Relaxed structures: Cs2S3

Shear strain was applied to Cs2S3 between [010] and [001]. The strain is the decrease of the right angle between them, in hundredths of a radian. Only the atoms relaxed in the strained cells.

Cs2S3 (Cmc21), relaxed in r2SCAN+rVV10 (VASP):
{"group": "Cmc2_1", "cell": {"a": 7.617, "b": 11.037, "c": 7.964}, "sites": [["Cs", "4a", 0, 0.1022, 0.1152], ["Cs", "4a", 0, 0.4292, 0.3427], ["S", "4a", 0, 0.2054, 0.647], ["S", "8b", 0.2199, 0.1651, 0.5022]]}

Cs2S3 (Cmc21), relaxed in PW91 (SIESTA):
{"group": "Cmc2_1", "cell": {"a": 7.725, "b": 11.238, "c": 8.264}, "sites": [["Cs", "4a", 0, 0.1022, 0.12], ["Cs", "4a", 0, 0.421, 0.3436], ["S", "4a", 0, 0.2022, 0.6429], ["S", "8b", 0.2237, 0.1619, 0.5014]]}

Cs2S3 (Cmc21), +1.8% shear strain between [010] and [001], relaxed in r2SCAN (VASP):
{"group": "Cm", "cell": {"a": 11.137, "b": 7.723, "c": 8.17, "beta": 91.03}, "sites": [["Cs", "2a", 0.0752, 0.5, 0.1543], ["Cs", "2a", 0.1047, 0, 0.8838], ["Cs", "2a", 0.3946, 0.5, 0.3847], ["Cs", "2a", 0.4264, 0, 0.6563], ["S", "2a", 0.2004, 0, 0.3577], ["S", "2a", 0.2973, 0.5, 0.8567], ["S", "4b", 0.1618, 0.2179, 0.4972], ["S", "4b", 0.3389, 0.2823, 0.9968]]}

Cs2S3 (Cmc21), +1.8% shear strain between [010] and [001], relaxed in PBEsol (GPAW):
{"group": "Cm", "cell": {"a": 10.98, "b": 7.563, "c": 7.935, "beta": 91.03}, "sites": [["Cs", "2a", 0.0774, 0.5, 0.1538], ["Cs", "2a", 0.1018, 0, 0.8837], ["Cs", "2a", 0.3975, 0.5, 0.3845], ["Cs", "2a", 0.4242, 0, 0.6561], ["S", "2a", 0.2022, 0, 0.3543], ["S", "2a", 0.2956, 0.5, 0.8527], ["S", "4b", 0.1632, 0.2229, 0.4994], ["S", "4b", 0.3375, 0.2774, 0.9987]]}

Cs2S3 (Cmc21), +1.8% shear strain between [010] and [001], relaxed in r2SCAN+rVV10 (VASP):
{"group": "Cm", "cell": {"a": 11.025, "b": 7.621, "c": 7.963, "beta": 91.03}, "sites": [["Cs", "2a", 0.0713, 0.5, 0.1567], ["Cs", "2a", 0.1014, 0, 0.8837], ["Cs", "2a", 0.3977, 0.5, 0.3851], ["Cs", "2a", 0.4307, 0, 0.6589], ["S", "2a", 0.2048, 0, 0.3534], ["S", "2a", 0.2929, 0.5, 0.8524], ["S", "4b", 0.1658, 0.2199, 0.498], ["S", "4b", 0.3348, 0.2803, 0.9975]]}

Cs2S3 (Cmc21), +1.8% shear strain between [010] and [001], relaxed in PW91 (SIESTA):
{"group": "Cm", "cell": {"a": 11.228, "b": 7.727, "c": 8.269, "beta": 91.03}, "sites": [["Cs", "2a", 0.079, 0.5, 0.1555], ["Cs", "2a", 0.1018, 0, 0.8801], ["Cs", "2a", 0.3977, 0.5, 0.3801], ["Cs", "2a", 0.422, 0, 0.6575], ["S", "2a", 0.2016, 0, 0.3575], ["S", "2a", 0.2964, 0.5, 0.8564], ["S", "4b", 0.1626, 0.2237, 0.4986], ["S", "4b", 0.3381, 0.2765, 0.9984]]}

Cs2S3 (Cmc21), +3.6% shear strain between [010] and [001], relaxed in r2SCAN (VASP):
{"group": "Cm", "cell": {"a": 11.139, "b": 7.723, "c": 8.171, "beta": 92.06}, "sites": [["Cs", "2a", 0.076, 0.5, 0.1532], ["Cs", "2a", 0.1043, 0, 0.8834], ["Cs", "2a", 0.3943, 0.5, 0.3851], ["Cs", "2a", 0.4272, 0, 0.6572], ["S", "2a", 0.1992, 0, 0.3581], ["S", "2a", 0.2962, 0.5, 0.8562], ["S", "4b", 0.1622, 0.218, 0.4974], ["S", "4b", 0.3392, 0.2824, 0.9967]]}

Cs2S3 (Cmc21), +3.6% shear strain between [010] and [001], relaxed in PBEsol (GPAW):
{"group": "Cm", "cell": {"a": 10.982, "b": 7.563, "c": 7.936, "beta": 92.06}, "sites": [["Cs", "2a", 0.0783, 0.5, 0.1526], ["Cs", "2a", 0.1015, 0, 0.8834], ["Cs", "2a", 0.3971, 0.5, 0.3849], ["Cs", "2a", 0.4251, 0, 0.6572], ["S", "2a", 0.2011, 0, 0.355], ["S", "2a", 0.2945, 0.5, 0.8519], ["S", "4b", 0.1635, 0.223, 0.4997], ["S", "4b", 0.3378, 0.2776, 0.9984]]}

Cs2S3 (Cmc21), +3.6% shear strain between [010] and [001], relaxed in r2SCAN+rVV10 (VASP):
{"group": "Cm", "cell": {"a": 11.027, "b": 7.621, "c": 7.964, "beta": 92.06}, "sites": [["Cs", "2a", 0.0722, 0.5, 0.1556], ["Cs", "2a", 0.1009, 0, 0.8831], ["Cs", "2a", 0.3972, 0.5, 0.3859], ["Cs", "2a", 0.4315, 0, 0.6599], ["S", "2a", 0.2036, 0, 0.3539], ["S", "2a", 0.2919, 0.5, 0.8518], ["S", "4b", 0.1661, 0.22, 0.4983], ["S", "4b", 0.3352, 0.2803, 0.9974]]}

Cs2S3 (Cmc21), +3.6% shear strain between [010] and [001], relaxed in PW91 (SIESTA):
{"group": "Cm", "cell": {"a": 11.23, "b": 7.727, "c": 8.27, "beta": 92.06}, "sites": [["Cs", "2a", 0.0796, 0.5, 0.1545], ["Cs", "2a", 0.1016, 0, 0.8803], ["Cs", "2a", 0.3975, 0.5, 0.3803], ["Cs", "2a", 0.4227, 0, 0.6586], ["S", "2a", 0.2005, 0, 0.358], ["S", "2a", 0.2955, 0.5, 0.8557], ["S", "4b", 0.1629, 0.2238, 0.4988], ["S", "4b", 0.3384, 0.2767, 0.9982]]}

Cs2S3 (Cmc21), +5.4% shear strain between [010] and [001], relaxed in r2SCAN (VASP):
{"group": "Cm", "cell": {"a": 11.141, "b": 7.723, "c": 8.172, "beta": 93.09}, "sites": [["Cs", "2a", 0.0766, 0.5, 0.1523], ["Cs", "2a", 0.1038, 0, 0.883], ["Cs", "2a", 0.394, 0.5, 0.3856], ["Cs", "2a", 0.4282, 0, 0.6583], ["S", "2a", 0.1981, 0, 0.3585], ["S", "2a", 0.2951, 0.5, 0.8556], ["S", "4b", 0.1626, 0.2181, 0.4976], ["S", "4b", 0.3395, 0.2825, 0.9965]]}

Cs2S3 (Cmc21), +5.4% shear strain between [010] and [001], relaxed in PBEsol (GPAW):
{"group": "Cm", "cell": {"a": 10.984, "b": 7.563, "c": 7.937, "beta": 93.09}, "sites": [["Cs", "2a", 0.079, 0.5, 0.1515], ["Cs", "2a", 0.101, 0, 0.8829], ["Cs", "2a", 0.3969, 0.5, 0.3853], ["Cs", "2a", 0.4261, 0, 0.6585], ["S", "2a", 0.2, 0, 0.3557], ["S", "2a", 0.2935, 0.5, 0.851], ["S", "4b", 0.1639, 0.2232, 0.5001], ["S", "4b", 0.338, 0.2777, 0.9981]]}

Cs2S3 (Cmc21), +5.4% shear strain between [010] and [001], relaxed in PBE (Quantum ESPRESSO):
{"group": "Cm", "cell": {"a": 11.193, "b": 7.826, "c": 8.407, "beta": 93.1}, "sites": [["Cs", "2a", 0.0792, 0.5, 0.1508], ["Cs", "2a", 0.1049, 0, 0.8823], ["Cs", "2a", 0.3941, 0.5, 0.3825], ["Cs", "2a", 0.4235, 0, 0.656], ["S", "2a", 0.1964, 0, 0.3621], ["S", "2a", 0.2975, 0.5, 0.8601], ["S", "4b", 0.1604, 0.2182, 0.4968], ["S", "4b", 0.3418, 0.2823, 0.9969]]}

Cs2S3 (Cmc21), +5.4% shear strain between [010] and [001], relaxed in r2SCAN+rVV10 (VASP):
{"group": "Cm", "cell": {"a": 11.029, "b": 7.621, "c": 7.965, "beta": 93.09}, "sites": [["Cs", "2a", 0.0732, 0.5, 0.1546], ["Cs", "2a", 0.1004, 0, 0.8825], ["Cs", "2a", 0.3968, 0.5, 0.3866], ["Cs", "2a", 0.4325, 0, 0.6608], ["S", "2a", 0.2023, 0, 0.3543], ["S", "2a", 0.2908, 0.5, 0.8513], ["S", "4b", 0.1664, 0.22, 0.4985], ["S", "4b", 0.3356, 0.2804, 0.9972]]}

Cs2S3 (Cmc21), +5.4% shear strain between [010] and [001], relaxed in PW91 (SIESTA):
{"group": "Cm", "cell": {"a": 11.232, "b": 7.727, "c": 8.271, "beta": 93.09}, "sites": [["Cs", "2a", 0.0801, 0.5, 0.1536], ["Cs", "2a", 0.1012, 0, 0.8798], ["Cs", "2a", 0.3974, 0.5, 0.3803], ["Cs", "2a", 0.4234, 0, 0.6598], ["S", "2a", 0.1995, 0, 0.3585], ["S", "2a", 0.2944, 0.5, 0.855], ["S", "4b", 0.1634, 0.2239, 0.4991], ["S", "4b", 0.3386, 0.2768, 0.9981]]}
